Relaxed structures: HfZr3O8

One point defect at a time was put into HfZr3O8: O vacancy (site 4 of 6); Zr vacancy (site 1 of 2). The perfect cell has 24 atoms. Its lattice was held, and the atoms relaxed.

A neutral O vacancy (site 4 of 6) in HfZr3O8 (Amm2), 24-atom cell, relaxed in PBEsol (VASP):
23
Lattice="0 7.1549 0 7.1573 0 0 -3.5786 3.5774 -5.1648" pbc="T T T"
Zr -0.015 7.155 -5.136
Zr 3.594 7.155 -5.136
O -0.016 5.362 -4.126
O 3.594 5.362 -4.126
O -0.016 8.948 -4.126
O 3.594 8.948 -4.126
O -1.789 3.577 -3.67
O 1.789 3.577 -3.636
O -1.789 7.155 -3.635
O 1.789 7.155 -3.584
Zr 1.789 1.804 -2.593
Zr 1.789 5.351 -2.593
Zr 5.368 5.38 -2.571
Zr 5.368 8.93 -2.571
O 0.021 1.696 -1.527
O 3.557 1.696 -1.527
O 0.021 5.459 -1.527
O 3.557 5.459 -1.527
O 1.789 3.577 -1.052
O 5.368 3.577 -1.054
O 5.368 7.155 -1.025
Hf 0.044 7.155 -0.031
Hf 3.534 7.155 -0.031

A neutral Zr vacancy (site 1 of 2) in HfZr3O8 (Amm2), 24-atom cell, spin-polarized, relaxed in PBEsol (VASP):
23
Lattice="0 7.1549 0 7.1573 0 0 -3.5786 3.5774 -5.1648" pbc="T T T"
Hf 0.016 3.59 -5.164
Hf 3.563 3.59 -5.164
O 0.241 5.36 -4.054
O 3.337 5.36 -4.054
O -0.225 8.96 -3.96
O 3.803 8.96 -3.96
O -1.789 3.674 -3.902
O -1.789 7.084 -3.877
O 1.789 3.395 -3.821
O 1.789 7.333 -3.786
Zr 1.789 5.365 -2.675
Zr 1.789 1.802 -2.584
Zr 5.368 1.777 -2.491
O 0.184 1.756 -1.361
O 3.395 1.756 -1.361
O -0.081 5.395 -1.279
O 3.659 5.395 -1.279
O 1.789 3.779 -1.226
O 1.789 6.897 -1.177
O 5.368 3.34 -1.122
O 5.368 7.402 -1.101
Zr 3.584 3.57 0
Zr 7.152 3.57 0
